Relaxed structures: PtBi2

Films of PtBi2 with (100) faces were cut to different thicknesses. Each has the bulk's composition, and bare surfaces. The in-plane lattice was held at the bulk's, and all atoms relaxed.

The (100) surface of PtBi2 (I4/mmm), 6.8 Å film, relaxed in PBEsol (GPAW):
12
Lattice="12.6582 0 0 0 3.3904 0 0 0 18.0873" pbc="T T F"
Pt 6.329 1.695 6.522
Bi 1.587 1.695 7.025
Bi 11.071 1.695 7.025
Bi 4.515 0 7.637
Bi 8.143 0 7.637
Pt 0 0 8.647
Pt 6.329 1.695 9.44
Bi 1.814 1.695 10.45
Bi 10.844 1.695 10.45
Bi 4.742 0 11.062
Bi 7.916 0 11.062
Pt 0 0 11.566
